Monoclinic Ga5N2PAs2 from first principles

The starting structure is that of GaAs (F-43m), with 2/5 of the As replaced by N and 1/5 of the As replaced by P in one ordered arrangement.

PBE: plane-wave DFT (Quantum ESPRESSO), gave the structure
PET-OMat-S: machine-learned potential, relaxed for itself

Computing times, on virtual CPUs of a shared server
Method | k-points | One run
PBE (Quantum ESPRESSO) | 6×5×6 | 3.2 min on 8 CPUs
mBJ (VASP) | 6×5×6 | not given
PET-OMat-S | n/a | under 1 s on 1 CPU
One run is the wall time to compute the 10-atom cell from scratch, at fixed geometry with those k-points, plus any analysis of its bands, orbitals and charges, which differs between methods.

The formation energy's elemental references include orthorhombic P.

The crystal is monoclinic (Cm). Its primitive cell in extended XYZ format, in Å:
10
Lattice="0 3.6909 0 -1.4118 0 5.0023 9.5675 -1.8454 0.0107" pbc="T T T"
N 4.859 0 2.724
N 1.534 0 1.802
P 7.452 1.845 0.736
Ga 0.255 0 0.287
Ga 1.143 1.845 2.757
Ga 3.472 0 1.259
Ga 4.737 1.845 3.763
Ga 6.698 0 1.988
As 8.471 0 3.731
As 2.512 1.845 4.768

At 0 K, PET-OMat-S finds no imaginary vibration in a supercell of 80 atoms.

Property | Method and value
Formation energy (eV/atom) | PBE gives −0.211, PET-OMat-S gives −0.235
Bulk modulus (GPa) | PET-OMat-S gives 89

Local-orbital PBEsol in the program CP2K has no result, as it failed a test of convergence.